Relaxed structures: Sr2LaTaO6

In Sr2LaTaO6, every Sr atom was replaced by Mg or Pb. Each began in the structure of Sr2LaTaO6, and the atoms and the lattice relaxed within its symmetry.

Mg2LaTaO6 (C2/m), unstable to distortion according to a learned potential, relaxed in HSE06 (VASP):
{"group": "C2/m", "cell": {"a": 10.925, "b": 5.342, "c": 5.2, "beta": 117.91}, "sites": [["La", "2a", 0, 0, 0], ["Mg", "4i", 0.2342, 0.5, 0.3349], ["O", "4i", 0.1325, 0.5, 0.9152], ["O", "8j", 0.1147, 0.2472, 0.4247], ["Ta", "2d", 0, 0.5, 0.5]]}

Pb2LaTaO6 (C2/m), unstable to distortion according to a learned potential, relaxed in HSE06 (VASP):
{"group": "C2/m", "cell": {"a": 10.038, "b": 5.886, "c": 6.301, "beta": 123.16}, "sites": [["La", "2a", 0, 0, 0], ["O", "4i", 0.2195, 0.5, 0.7962], ["O", "8j", 0.0646, 0.26, 0.3439], ["Pb", "4i", 0.2367, 0, 0.686], ["Ta", "2d", 0, 0.5, 0.5]]}
